Relaxed structures from a DFT study of interstitial Co in ZnO (P63mc)

They can include metastable forms and reference structures, such as a clean host or a free molecule. Learned potentials proposed many of the starting structures, and made any amorphous part.

A periodic cell (CoO36Zn36, charge +3), relaxed in r2SCAN:
73
Lattice="9.7064 0 0 4.8532 8.406 0 0 0 10.4233" pbc="T T T"
Zn 3.244 1.869 0.006
Zn 6.478 1.867 0.004
Zn 4.862 4.673 0.001
Co 0.004 0 0.769
O 9.713 1.654 1.826
O 6.285 7.585 1.827
O 13.136 7.58 1.818
O 9.708 7.478 1.947
O 3.244 1.866 1.961
O 6.474 1.864 1.96
O 4.858 4.669 1.956
O 8.084 4.66 1.953
O 11.333 4.652 1.95
Zn 4.858 0.954 2.624
Zn 3.265 3.72 2.62
Zn 6.447 3.719 2.622
Zn 9.705 3.727 2.571
Zn 8.111 6.52 2.575
Zn 11.291 6.507 2.574
Zn 1.712 0.982 2.723
Zn 8.002 0.973 2.722
Zn 4.852 6.435 2.72
O 9.713 3.696 4.51
O 8.062 6.561 4.51
O 11.368 6.559 4.505
O 1.627 0.939 4.641
O 8.097 0.933 4.639
O 4.863 0.962 4.581
O 3.267 3.728 4.578
O 6.453 3.723 4.581
O 4.862 6.542 4.638
Zn 8.086 4.666 5.126
Zn 11.344 4.666 5.125
Zn 9.718 7.488 5.127
Zn 3.26 1.881 5.267
Zn 6.47 1.876 5.273
Zn 9.714 1.868 5.274
Zn 4.862 4.662 5.273
Zn 6.48 7.478 5.271
Zn 12.951 7.473 5.274
O 11.347 4.649 7.09
O 8.067 4.652 7.092
O 9.705 7.492 7.09
O 3.209 1.847 7.254
O 6.498 1.846 7.259
O 9.706 1.863 7.263
O 4.854 4.697 7.259
O 6.472 7.468 7.26
O 12.939 7.464 7.263
Zn 9.706 3.787 7.676
Zn 8.136 6.504 7.677
Zn 11.269 6.499 7.676
Zn 4.851 0.917 7.8
Zn 3.226 3.734 7.8
Zn 6.479 3.734 7.802
Zn 1.605 0.921 7.853
Zn 8.102 0.919 7.853
Zn 4.854 6.55 7.853
O 9.713 3.914 9.662
O 8.248 6.442 9.662
O 11.173 6.442 9.66
O 4.858 0.94 9.79
O 3.251 3.73 9.789
O 6.471 3.731 9.791
O 1.466 0.836 9.964
O 8.256 0.834 9.965
O 4.857 6.734 9.968
Zn 9.714 2.185 10.241
Zn 6.763 7.307 10.268
Zn 12.661 7.303 10.26
Zn 8.069 4.649 10.412
Zn 11.362 4.648 10.409
Zn 9.713 7.503 10.404

A periodic cell (CoO36Zn36, charge +3, atomic moments summing to 2 μB), relaxed in r2SCAN:
73
Lattice="9.7064 0 0 4.8532 8.406 0 0 0 10.4233" pbc="T T T"
Co 0.033 0.009 0.982
O 9.717 1.802 1.938
O 6.427 7.496 1.944
O 13.055 7.529 1.904
O 3.247 1.867 1.959
O 6.457 1.88 1.956
O 4.867 4.641 1.96
O 8.103 4.664 1.957
O 11.355 4.681 1.965
O 9.738 7.472 1.962
Zn 4.858 0.94 2.599
Zn 3.26 3.722 2.608
Zn 6.484 3.732 2.607
Zn 9.736 3.732 2.565
Zn 8.109 6.542 2.566
Zn 11.394 6.568 2.551
Zn 7.995 1.019 2.713
Zn 4.888 6.404 2.721
Zn 1.741 0.99 2.754
O 9.721 3.72 4.538
O 8.085 6.552 4.538
O 11.369 6.561 4.526
O 8.079 0.942 4.642
O 4.846 0.957 4.572
O 3.253 3.714 4.58
O 6.464 3.731 4.578
O 4.856 6.522 4.648
O 1.612 0.927 4.668
Zn 8.094 4.669 5.132
Zn 11.344 4.682 5.128
Zn 9.728 7.482 5.124
Zn 3.245 1.869 5.27
Zn 6.439 1.88 5.251
Zn 9.695 1.884 5.252
Zn 4.85 4.633 5.256
Zn 6.483 7.447 5.253
Zn 12.951 7.475 5.259
O 8.071 4.658 7.104
O 11.346 4.66 7.102
O 9.71 7.493 7.098
O 3.203 1.847 7.238
O 6.458 1.861 7.219
O 9.699 1.876 7.232
O 4.843 4.655 7.225
O 6.474 7.459 7.233
O 12.948 7.471 7.245
Zn 9.71 3.783 7.702
Zn 8.133 6.515 7.7
Zn 11.283 6.514 7.698
Zn 1.589 0.917 7.838
Zn 4.832 0.915 7.82
Zn 8.075 0.946 7.812
Zn 3.21 3.722 7.825
Zn 6.483 3.735 7.811
Zn 4.861 6.514 7.817
O 9.724 3.872 9.685
O 8.218 6.476 9.682
O 11.235 6.481 9.685
O 4.831 0.935 9.789
O 8.116 0.927 9.846
O 3.229 3.708 9.794
O 6.483 3.742 9.783
O 4.858 6.561 9.848
O 1.501 0.855 9.892
Zn 9.671 2.101 10.227
Zn 6.655 7.304 10.23
Zn 12.783 7.381 10.17
Zn 3.195 1.836 10.411
Zn 6.442 1.878 10.408
Zn 4.848 4.637 10.412
Zn 8.087 4.663 10.415
Zn 11.357 4.672 10.421
Zn 9.727 7.492 10.417

A periodic cell (CoO36Zn36, charge +3, atomic moments summing to 3.9 μB), relaxed in r2SCAN:
73
Lattice="9.7064 0 0 4.8532 8.406 0 0 0 10.4233" pbc="T T T"
Zn 8.08 4.661 0.003
Zn 11.358 4.66 0.002
Zn 9.72 7.501 0
Co 4.882 8.392 1.082
O 9.709 1.73 1.907
O 6.365 7.535 1.911
O 13.049 7.532 1.921
O 3.251 1.874 1.964
O 6.463 1.874 1.966
O 4.856 4.655 1.964
O 8.084 4.666 1.972
O 11.334 4.663 1.97
O 9.709 7.479 1.968
Zn 4.856 0.942 2.623
Zn 3.247 3.73 2.622
Zn 6.462 3.729 2.623
Zn 9.708 3.747 2.577
Zn 8.106 6.529 2.584
Zn 11.319 6.532 2.578
Zn 1.763 1.02 2.784
Zn 7.951 1.008 2.78
Zn 4.839 6.371 2.786
O 9.713 3.705 4.53
O 8.068 6.555 4.535
O 11.359 6.555 4.532
O 4.856 0.953 4.581
O 3.255 3.729 4.582
O 6.459 3.73 4.583
O 1.624 0.936 4.675
O 8.089 0.94 4.678
O 4.861 6.537 4.68
Zn 8.091 4.667 5.146
Zn 11.334 4.671 5.146
Zn 9.716 7.48 5.144
Zn 3.271 1.888 5.273
Zn 6.442 1.889 5.276
Zn 9.71 1.887 5.287
Zn 4.858 4.636 5.278
Zn 6.493 7.465 5.289
Zn 12.935 7.468 5.284
O 8.075 4.653 7.116
O 11.34 4.654 7.114
O 9.707 7.489 7.112
O 3.234 1.865 7.237
O 6.47 1.866 7.241
O 4.853 4.672 7.244
O 9.704 1.87 7.266
O 6.478 7.463 7.271
O 12.931 7.462 7.264
Zn 9.707 3.788 7.73
Zn 8.144 6.5 7.716
Zn 11.268 6.501 7.724
Zn 1.628 0.939 7.816
Zn 4.85 0.914 7.823
Zn 8.071 0.932 7.817
Zn 3.22 3.738 7.823
Zn 6.482 3.74 7.825
Zn 4.845 6.525 7.82
O 9.716 3.863 9.719
O 8.214 6.472 9.709
O 11.22 6.471 9.712
O 4.865 0.937 9.798
O 3.25 3.743 9.799
O 6.478 3.742 9.803
O 1.571 0.905 9.885
O 8.159 0.896 9.883
O 4.861 6.634 9.899
Zn 6.668 7.375 10.141
Zn 9.712 2.071 10.163
Zn 12.758 7.372 10.183
Zn 3.261 1.882 10.413
Zn 6.474 1.876 10.417
Zn 4.863 4.675 10.418

A periodic cell (CoO36Zn36, charge +1, atomic moments summing to 2 μB), relaxed in r2SCAN:
73
Lattice="9.7064 0 0 4.8532 8.406 0 0 0 10.4233" pbc="T T T"
Co 4.847 8.392 1.398
O 9.711 1.887 1.942
O 12.899 7.45 1.937
O 6.515 7.456 1.935
O 3.258 1.88 1.958
O 6.452 1.879 1.963
O 4.855 4.645 1.963
O 8.087 4.662 1.965
O 11.325 4.664 1.962
O 9.708 7.471 1.961
Zn 4.851 0.924 2.594
Zn 3.229 3.735 2.599
Zn 6.473 3.734 2.606
Zn 9.706 3.755 2.593
Zn 8.121 6.515 2.6
Zn 11.29 6.514 2.602
Zn 1.751 0.996 2.741
Zn 4.849 6.386 2.749
Zn 7.949 0.986 2.75
O 4.859 0.943 4.564
O 3.247 3.736 4.568
O 6.47 3.736 4.575
O 9.714 3.732 4.559
O 8.094 6.542 4.565
O 11.338 6.543 4.566
O 1.638 0.941 4.654
O 8.082 0.943 4.66
O 4.863 6.528 4.659
Zn 3.276 1.89 5.25
Zn 9.718 1.889 5.238
Zn 8.095 4.669 5.191
Zn 11.335 4.67 5.19
Zn 6.499 7.466 5.246
Zn 9.717 7.483 5.188
Zn 12.936 7.465 5.247
Zn 6.441 1.889 5.257
Zn 4.857 4.635 5.26
O 3.251 1.877 7.203
O 6.457 1.875 7.21
O 9.708 1.872 7.203
O 4.854 4.658 7.213
O 8.081 4.66 7.156
O 11.334 4.659 7.154
O 6.48 7.465 7.21
O 9.706 7.486 7.151
O 12.936 7.465 7.212
Zn 1.63 0.939 7.776
Zn 4.85 0.925 7.83
Zn 8.079 0.939 7.78
Zn 3.228 3.737 7.83
Zn 6.476 3.738 7.831
Zn 9.707 3.756 7.769
Zn 4.855 6.527 7.793
Zn 8.116 6.52 7.763
Zn 11.296 6.52 7.757
O 9.714 3.787 9.745
O 8.143 6.514 9.739
O 11.279 6.509 9.734
O 4.866 0.934 9.798
O 8.083 0.946 9.768
O 1.647 0.954 9.761
O 3.247 3.747 9.799
O 6.483 3.742 9.8
O 4.863 6.537 9.783
Zn 12.868 7.434 10.25
Zn 9.72 1.945 10.268
Zn 6.558 7.45 10.262
Zn 3.258 1.88 10.404
Zn 6.479 1.877 10.408
Zn 4.869 4.677 10.408
Zn 8.095 4.672 10.415
Zn 11.339 4.67 10.412
Zn 9.716 7.481 10.411

A periodic cell (CoO36Zn36, charge +2, atomic moments summing to 2.9 μB), relaxed in r2SCAN:
73
Lattice="9.7064 0 0 4.8532 8.406 0 0 0 10.4233" pbc="T T T"
Co 4.857 8.397 0.992
O 9.711 1.772 1.917
O 6.399 7.513 1.918
O 13.012 7.508 1.919
O 3.257 1.875 1.955
O 6.459 1.87 1.958
O 4.854 4.652 1.958
O 8.079 4.657 1.956
O 11.329 4.66 1.953
O 9.705 7.472 1.952
Zn 4.854 0.933 2.612
Zn 3.242 3.729 2.613
Zn 6.457 3.723 2.616
Zn 9.704 3.725 2.563
Zn 8.085 6.531 2.563
Zn 11.325 6.533 2.565
Zn 1.742 0.997 2.733
Zn 7.971 0.988 2.74
Zn 4.848 6.403 2.739
O 9.711 3.707 4.523
O 8.071 6.55 4.523
O 11.356 6.553 4.525
O 1.633 0.937 4.649
O 4.859 0.953 4.575
O 3.257 3.728 4.575
O 6.457 3.723 4.578
O 8.095 0.936 4.654
O 4.863 6.533 4.654
Zn 8.091 4.667 5.128
Zn 11.333 4.67 5.128
Zn 9.714 7.476 5.128
Zn 3.268 1.885 5.265
Zn 6.456 1.879 5.266
Zn 9.721 1.882 5.261
Zn 4.859 4.643 5.266
Zn 6.494 7.469 5.261
Zn 12.941 7.466 5.264
O 8.07 4.653 7.1
O 11.343 4.651 7.098
O 9.704 7.487 7.099
O 3.232 1.859 7.231
O 6.475 1.859 7.234
O 9.705 1.865 7.242
O 4.853 4.67 7.234
O 6.473 7.463 7.242
O 12.936 7.463 7.244
Zn 9.706 3.782 7.696
Zn 8.132 6.504 7.696
Zn 11.274 6.502 7.695
Zn 1.622 0.93 7.815
Zn 4.851 0.912 7.81
Zn 8.082 0.929 7.82
Zn 3.222 3.735 7.809
Zn 6.481 3.735 7.809
Zn 4.85 6.526 7.819
O 9.712 3.867 9.686
O 8.21 6.469 9.686
O 11.214 6.467 9.683
O 4.868 0.934 9.789
O 3.249 3.742 9.788
O 6.478 3.736 9.789
O 1.575 0.906 9.86
O 8.164 0.893 9.868
O 4.862 6.618 9.869
Zn 9.722 2.094 10.214
Zn 6.681 7.368 10.207
Zn 12.747 7.355 10.207
Zn 3.259 1.879 10.41
Zn 6.483 1.872 10.414
Zn 4.867 4.673 10.413
Zn 8.079 4.659 10.415
Zn 11.352 4.658 10.412
Zn 9.716 7.493 10.412

A periodic cell (CoO36Zn36, charge +3, atomic moments summing to 3.9 μB), relaxed in r2SCAN:
73
Lattice="9.7064 0 0 4.8532 8.406 0 0 0 10.4233" pbc="T T T"
Zn 6.464 1.858 0.034
Zn 8.021 4.706 0.043
Zn 9.711 7.481 0.035
Zn 3.317 1.824 0.107
Zn 12.927 7.476 0.052
Zn 9.59 1.718 0.289
Zn 11.38 4.839 0.285
O 4.809 4.658 1.936
O 6.454 7.512 1.936
O 6.487 1.842 1.992
O 3.255 1.853 2.038
O 8.092 4.669 2.005
O 9.735 7.466 1.991
O 12.931 7.47 2.013
O 9.709 1.872 2.177
O 11.318 4.657 2.174
Zn 6.433 3.715 2.547
Zn 8.085 6.58 2.544
Zn 4.853 6.532 2.582
Zn 1.659 0.913 2.694
Zn 4.885 0.909 2.657
Zn 8.046 0.898 2.705
Zn 3.269 3.704 2.693
Zn 9.662 3.756 2.739
Zn 11.325 6.58 2.706
O 6.436 3.692 4.518
O 8.117 6.608 4.516
O 4.912 0.908 4.625
O 4.863 6.528 4.557
O 1.673 0.918 4.668
O 8.116 0.92 4.676
O 3.271 3.693 4.667
O 11.354 6.524 4.678
O 9.69 3.748 4.796
Zn 7.917 4.783 5.034
Zn 3.315 1.821 5.245
Zn 9.75 1.778 5.176
Zn 4.888 4.682 5.192
Zn 11.423 4.681 5.182
Zn 6.475 7.428 5.189
Zn 6.496 1.875 5.257
Zn 9.725 7.463 5.256
Zn 12.984 7.452 5.266
Zn 9.512 3.841 6.932
O 7.922 4.763 7.062
O 3.303 1.814 7.243
O 6.55 1.852 7.23
O 4.926 4.694 7.17
O 6.476 7.379 7.167
O 9.753 7.399 7.23
O 12.951 7.462 7.241
O 9.861 1.951 7.362
O 11.325 4.48 7.367
Zn 1.752 0.748 7.725
Zn 3.459 3.689 7.723
Zn 4.959 0.864 7.833
Zn 6.487 3.7 7.845
Zn 4.849 6.528 7.842
Zn 8.117 6.532 7.848
Zn 8.153 0.921 7.867
Zn 11.363 6.478 7.866
Co 10.941 3.019 8.846
O 1.571 1.139 9.737
O 3.044 3.672 9.734
O 4.861 0.926 9.799
O 8.092 0.933 9.832
O 6.445 3.737 9.814
O 4.834 6.547 9.809
O 11.322 6.528 9.83
O 8.071 6.556 9.816
O 9.761 3.703 9.983
Zn 4.816 4.679 10.409
Zn 6.443 7.499 10.409

A periodic cell (CoO36Zn36, charge +3, atomic moments summing to 3.9 μB), relaxed in r2SCAN:
73
Lattice="9.7064 0 0 4.8532 8.406 0 0 0 10.4233" pbc="T T T"
Co 10.995 6.744 1.338
O 3.199 1.835 1.898
O 6.426 1.854 1.94
O 4.826 4.681 1.934
O 8.066 4.708 1.942
O 11.321 4.874 1.949
O 6.474 7.518 1.899
O 9.655 1.901 1.952
O 12.775 7.368 1.957
O 9.652 7.493 2.126
Zn 3.272 3.645 2.477
Zn 4.951 6.54 2.49
Zn 8.044 0.938 2.562
Zn 1.558 0.966 2.561
Zn 4.818 0.999 2.624
Zn 6.463 3.728 2.551
Zn 9.676 3.776 2.563
Zn 8.003 6.527 2.624
Zn 12.229 5.992 3.413
O 1.56 0.986 4.517
O 8.046 0.969 4.518
O 6.405 3.786 4.508
O 9.668 3.777 4.521
O 3.119 3.898 4.452
O 4.683 6.577 4.461
O 4.79 0.99 4.58
O 8.026 6.589 4.581
O 11.328 6.547 4.973
Zn 6.443 1.929 5.139
Zn 3.156 1.955 5.118
Zn 8.034 4.688 5.135
Zn 6.375 7.527 5.123
Zn 9.654 1.913 5.168
Zn 4.819 4.706 5.174
Zn 9.634 7.535 5.2
Zn 11.187 4.562 5.41
Zn 12.981 7.659 5.391
O 3.153 1.931 7.081
O 6.469 1.909 7.102
O 9.659 1.901 7.135
O 4.819 4.692 7.131
O 8.056 4.659 7.1
O 6.384 7.517 7.085
O 11.281 4.648 7.342
O 9.644 7.514 7.3
O 12.942 7.528 7.328
Zn 4.805 1.089 7.625
Zn 7.936 6.506 7.642
Zn 11.316 6.549 7.6
Zn 1.563 0.969 7.743
Zn 8.053 1.034 7.827
Zn 3.255 3.736 7.81
Zn 9.603 3.722 7.829
Zn 6.439 3.757 7.762
Zn 4.862 6.528 7.802
O 4.86 1.028 9.65
Zn 9.576 7.564 9.62
O 1.595 0.958 9.722
O 6.477 3.738 9.733
O 8.027 6.503 9.661
O 8.069 0.972 9.805
O 3.279 3.723 9.789
O 9.665 3.748 9.804
O 4.895 6.52 9.781
O 11.302 6.559 9.917
Zn 3.227 1.832 10.346
Zn 11.336 4.516 10.269
Zn 6.504 7.516 10.348
Zn 13.096 7.548 10.278
Zn 6.448 1.904 10.397
Zn 9.71 1.879 10.41
Zn 4.896 4.659 10.381
Zn 8.049 4.687 10.399

A periodic cell (CoO36Zn36, charge +3), relaxed in r2SCAN:
73
Lattice="9.7064 0 0 4.8532 8.406 0 0 0 10.4233" pbc="T T T"
Zn 4.904 4.689 0.012
Zn 8.106 4.666 0.002
Zn 6.48 7.436 0.009
Zn 6.471 1.838 0.058
Zn 9.735 7.483 0.056
Zn 12.928 7.478 0.061
Zn 3.329 1.817 0.155
Zn 9.616 1.822 0.164
Zn 11.33 4.767 0.161
O 4.818 4.644 1.94
O 8.126 4.644 1.943
O 6.47 7.506 1.942
O 6.466 1.835 2.016
O 9.732 7.481 2.015
O 12.918 7.478 2.018
O 3.234 1.861 2.071
O 9.701 1.865 2.08
O 11.321 4.662 2.077
Zn 6.471 3.716 2.555
Zn 4.839 6.537 2.559
Zn 8.1 6.537 2.555
Zn 1.614 0.929 2.7
Zn 4.861 0.92 2.708
Zn 8.07 0.919 2.703
Zn 3.233 3.727 2.701
Zn 9.704 3.73 2.716
Zn 11.323 6.544 2.706
O 6.478 3.705 4.521
O 4.837 6.549 4.523
O 8.117 6.551 4.522
O 1.625 0.933 4.688
O 4.835 0.945 4.695
O 8.124 0.946 4.691
O 3.245 3.73 4.691
O 9.712 3.735 4.708
O 11.334 6.503 4.694
Zn 4.912 4.697 5.108
Zn 8.039 4.701 5.108
Zn 6.476 7.416 5.109
Zn 6.482 1.877 5.24
Zn 9.706 7.461 5.24
Zn 12.961 7.465 5.243
Zn 3.229 1.87 5.289
Zn 9.729 1.868 5.289
Zn 11.339 4.651 5.287
O 5.008 4.749 7.091
O 7.934 4.754 7.093
O 6.476 7.291 7.092
O 6.473 1.851 7.228
O 9.718 7.466 7.229
O 12.936 7.471 7.231
O 3.071 1.957 7.403
O 9.866 1.952 7.403
O 11.331 4.474 7.401
Zn 9.433 3.889 7.649
Zn 1.619 0.597 7.714
Zn 3.532 3.884 7.705
Zn 6.474 3.694 7.835
Zn 4.827 6.543 7.828
Zn 8.119 6.545 7.835
Zn 4.854 0.923 7.857
Zn 8.086 0.925 7.871
Zn 11.327 6.527 7.866
Co 11.321 2.804 8.626
O 1.612 1.159 9.688
O 3.044 3.622 9.681
O 9.886 3.628 9.681
O 4.855 0.929 9.812
O 8.088 0.926 9.826
O 6.486 3.721 9.802
O 4.851 6.542 9.797
O 8.104 6.536 9.801
O 11.329 6.534 9.821

A periodic cell (CoO36Zn36, charge +3, atomic moments summing to 2 μB), relaxed in r2SCAN:
73
Lattice="9.7064 0 0 4.8532 8.406 0 0 0 10.4233" pbc="T T T"
Zn 6.464 1.859 0.045
Zn 4.86 4.718 0.003
Zn 9.709 7.48 0.042
Zn 3.324 1.816 0.129
Zn 12.914 7.486 0.061
Zn 9.581 1.845 0.252
Zn 11.268 4.8 0.267
O 4.797 4.658 1.935
O 6.441 7.515 1.937
O 6.479 1.846 2.002
O 8.079 4.671 1.979
O 9.727 7.463 2
O 12.923 7.478 2.023
O 3.256 1.849 2.055
O 9.71 1.887 2.167
O 11.307 4.664 2.182
Zn 6.436 3.72 2.545
Zn 8.074 6.57 2.537
Zn 4.838 6.536 2.587
Zn 1.644 0.92 2.686
Zn 4.888 0.903 2.667
Zn 8.057 0.914 2.694
Zn 3.247 3.707 2.684
Zn 9.648 3.77 2.733
Zn 11.322 6.577 2.712
O 6.435 3.692 4.517
O 8.111 6.596 4.513
O 4.923 0.891 4.634
O 4.852 6.532 4.557
O 1.669 0.92 4.674
O 8.131 0.933 4.679
O 3.274 3.691 4.667
O 11.356 6.514 4.692
O 9.688 3.758 4.816
Zn 7.929 4.768 5.047
Zn 3.327 1.816 5.221
Zn 9.759 1.816 5.152
Zn 4.89 4.686 5.182
Zn 11.415 4.665 5.179
Zn 6.472 7.422 5.173
Zn 6.5 1.875 5.254
Zn 9.72 7.442 5.26
Zn 12.976 7.464 5.267
Zn 9.506 3.86 7.058
O 7.915 4.769 7.064
O 3.319 1.804 7.228
O 6.559 1.85 7.229
O 4.942 4.706 7.162
O 6.472 7.36 7.153
O 9.762 7.378 7.236
O 12.943 7.472 7.244
O 9.877 1.975 7.436
O 11.348 4.441 7.398
Zn 1.762 0.726 7.673
Zn 3.51 3.676 7.715
Zn 4.975 0.847 7.834
Zn 6.491 3.696 7.846
Zn 4.838 6.535 7.837
Zn 8.154 0.925 7.901
Zn 8.115 6.535 7.857
Zn 11.373 6.46 7.893
Co 11.084 2.925 8.768
O 1.582 1.169 9.703
O 2.959 3.635 9.713
O 4.861 0.927 9.799
O 6.425 3.736 9.81
O 11.32 6.527 9.848
O 4.824 6.559 9.803
O 8.056 6.571 9.819
O 8.094 0.94 9.856
O 9.749 3.713 9.918
Zn 8.068 4.679 10.416
Zn 6.437 7.5 10.414

A periodic cell (CoO36Zn36, charge +2, atomic moments summing to 2.9 μB), relaxed in r2SCAN:
73
Lattice="9.7064 0 0 4.8532 8.406 0 0 0 10.4233" pbc="T T T"
Zn 11.361 4.687 0.019
Zn 12.97 7.478 0
Zn 6.424 7.42 0.075
Zn 3.289 2.004 0.171
Zn 9.848 7.427 0.196
O 9.757 1.859 1.929
O 8.117 4.696 1.941
O 6.479 1.861 1.965
O 4.853 4.678 1.959
O 11.352 4.68 1.983
O 6.478 7.468 2.007
O 12.951 7.454 1.963
O 3.263 1.871 2.089
O 9.728 7.477 2.111
Zn 8.123 0.922 2.53
Zn 6.484 3.755 2.528
Zn 1.622 0.923 2.637
Zn 9.729 3.732 2.554
Zn 3.251 3.772 2.65
Zn 4.846 6.527 2.625
Zn 8.084 6.528 2.644
Zn 4.896 0.949 2.694
Zn 11.37 6.519 2.668
O 8.134 0.908 4.502
O 9.742 3.747 4.527
O 6.475 3.783 4.501
O 1.619 0.92 4.614
O 3.247 3.744 4.622
O 4.858 6.538 4.596
O 8.084 6.532 4.622
O 11.334 6.543 4.638
O 4.888 0.953 4.722
Zn 6.6 1.94 5.053
Zn 9.696 1.894 5.127
Zn 8.114 4.632 5.131
Zn 3.2 1.891 5.177
Zn 4.877 4.675 5.208
Zn 11.332 4.67 5.227
Zn 9.704 7.431 5.181
Zn 6.462 7.459 5.208
Zn 12.962 7.485 5.211
O 9.634 1.92 7.108
O 6.645 1.96 7.062
O 8.108 4.555 7.111
Zn 5.053 1.065 7.214
O 4.854 4.649 7.188
O 11.33 4.682 7.204
O 6.487 7.468 7.226
O 12.916 7.476 7.19
O 3.236 1.795 7.258
O 9.601 7.525 7.267
Zn 1.427 0.973 7.662
Zn 8.018 6.32 7.691
Zn 8.106 0.915 7.833
Zn 3.23 3.731 7.826
Zn 6.464 3.749 7.833
Zn 9.736 3.737 7.825
Zn 4.814 6.516 7.806
Zn 11.3 6.545 7.831
Co 3.446 0.091 8.778
O 1.768 0.89 9.712
O 8.143 6.64 9.745
O 8.134 0.949 9.794
O 9.747 3.743 9.79
O 3.259 3.752 9.792
O 6.511 3.758 9.792
O 4.866 6.541 9.772
O 11.35 6.545 9.796
O 4.84 0.91 9.852
Zn 6.5 1.882 10.409
Zn 9.771 1.873 10.398
Zn 4.879 4.685 10.419
Zn 8.135 4.69 10.409

A periodic cell (CoO36Zn36, charge +2, atomic moments summing to 2.9 μB), relaxed in r2SCAN:
73
Lattice="9.7064 0 0 4.8532 8.406 0 0 0 10.4233" pbc="T T T"
Zn 6.491 1.833 0.01
Zn 4.838 4.681 0.053
Zn 8.142 4.683 0.052
O 3.165 1.939 1.904
O 9.804 1.935 1.902
O 9.707 7.396 1.926
O 12.969 7.388 1.925
O 4.877 4.64 2.014
O 8.098 4.647 2.013
O 11.336 4.682 1.962
O 6.483 7.488 1.961
O 6.489 1.754 2.146
Zn 4.637 0.847 2.282
Zn 8.336 0.839 2.283
Zn 1.631 0.93 2.607
Zn 6.49 3.721 2.591
Zn 3.231 3.77 2.611
Zn 9.735 3.765 2.61
Zn 4.899 6.508 2.592
Zn 8.067 6.514 2.594
Zn 11.335 6.525 2.602
Co 6.484 0.967 4.003
O 8.209 0.872 4.449
O 4.759 0.882 4.457
O 1.63 0.962 4.57
O 3.265 3.753 4.585
O 9.711 3.755 4.584
O 6.489 3.912 4.571
O 4.882 6.585 4.559
O 8.1 6.589 4.56
O 11.344 6.571 4.59
Zn 3.213 1.909 5.212
Zn 9.755 1.91 5.211
Zn 11.343 4.678 5.194
Zn 4.814 4.77 5.224
Zn 8.165 4.773 5.222
Zn 6.492 7.504 5.204
Zn 9.692 7.415 5.27
Zn 12.999 7.412 5.27
Zn 6.496 2.518 5.765
O 3.272 1.866 7.168
O 9.686 1.866 7.166
O 8.067 4.65 7.192
O 4.893 4.651 7.194
O 11.333 4.665 7.155
O 6.482 7.467 7.166
O 9.711 7.486 7.21
O 12.964 7.483 7.21
O 6.484 1.902 7.476
Zn 1.625 0.93 7.76
Zn 3.241 3.745 7.797
Zn 9.716 3.745 7.798
Zn 4.885 6.532 7.823
Zn 8.08 6.534 7.817
Zn 11.335 6.519 7.789
Zn 4.814 0.908 7.908
Zn 8.147 0.902 7.91
Zn 6.477 3.876 8.057
O 1.639 0.921 9.725
O 11.347 6.526 9.748
O 3.257 3.766 9.761
O 9.723 3.768 9.762
O 4.902 6.514 9.784
O 8.089 6.515 9.779
O 4.855 0.921 9.89
O 8.128 0.92 9.892
O 6.489 3.72 9.973
Zn 3.199 1.913 10.342
Zn 9.788 1.914 10.342
Zn 11.346 4.676 10.411
Zn 9.726 7.403 10.364
Zn 12.972 7.401 10.363
Zn 6.498 7.484 10.408

A periodic cell (CoO36Zn36, charge +1, atomic moments summing to 2 μB), relaxed in r2SCAN:
73
Lattice="9.7064 0 0 4.8532 8.406 0 0 0 10.4233" pbc="T T T"
Zn 3.34 1.958 0.053
Zn 9.809 7.534 0.051
Zn 5.939 7.062 0.52
O 9.706 1.852 1.947
O 8.071 4.681 1.948
O 3.238 1.859 1.993
O 6.482 1.876 1.961
O 4.836 4.665 1.954
O 11.314 4.667 1.959
O 9.694 7.482 1.992
O 12.919 7.46 1.958
O 6.376 7.405 2.285
Zn 4.876 0.947 2.617
Zn 8.084 0.922 2.6
Zn 1.611 0.961 2.621
Zn 3.205 3.728 2.614
Zn 6.457 3.738 2.606
Zn 9.692 3.728 2.571
Zn 8.121 6.515 2.642
Zn 11.298 6.52 2.616
Zn 4.656 6.432 2.788
O 9.701 3.74 4.536
O 4.869 0.942 4.572
O 8.079 0.919 4.563
O 1.612 0.954 4.59
O 3.229 3.746 4.57
O 6.456 3.739 4.567
O 8.104 6.529 4.603
O 11.324 6.534 4.573
O 4.789 6.504 4.691
Zn 6.447 7.463 5.113
Zn 3.255 1.877 5.172
Zn 6.484 1.876 5.202
Zn 9.679 1.883 5.168
Zn 8.086 4.644 5.181
Zn 11.313 4.668 5.198
Zn 9.725 7.487 5.191
Zn 4.847 4.626 5.265
Zn 12.898 7.491 5.267
O 3.245 1.866 7.14
O 9.649 1.881 7.137
O 6.427 7.455 7.102
O 6.468 1.867 7.17
O 4.832 4.645 7.222
O 8.068 4.625 7.152
O 11.302 4.665 7.166
O 9.702 7.483 7.162
O 12.907 7.471 7.225
Zn 1.574 0.959 7.591
Zn 8.076 6.496 7.605
Zn 4.853 0.94 7.788
Zn 8.066 0.931 7.806
Zn 3.196 3.718 7.788
Zn 6.453 3.718 7.805
Zn 9.694 3.728 7.788
Zn 4.834 6.529 7.773
Zn 11.29 6.519 7.803
O 1.638 1.171 9.649
Co 7.444 8.071 9.612
O 8.215 6.468 9.691
O 8.117 0.928 9.784
O 4.928 0.986 9.779
O 3.193 3.741 9.76
O 9.695 3.742 9.761
O 6.475 3.765 9.784
O 4.672 6.433 9.754
O 11.285 6.52 9.776
Zn 6.543 1.908 10.419
Zn 9.692 1.9 10.409
Zn 4.808 4.566 10.398
Zn 8.106 4.63 10.413
Zn 11.303 4.667 10.411
Zn 12.84 7.49 10.404
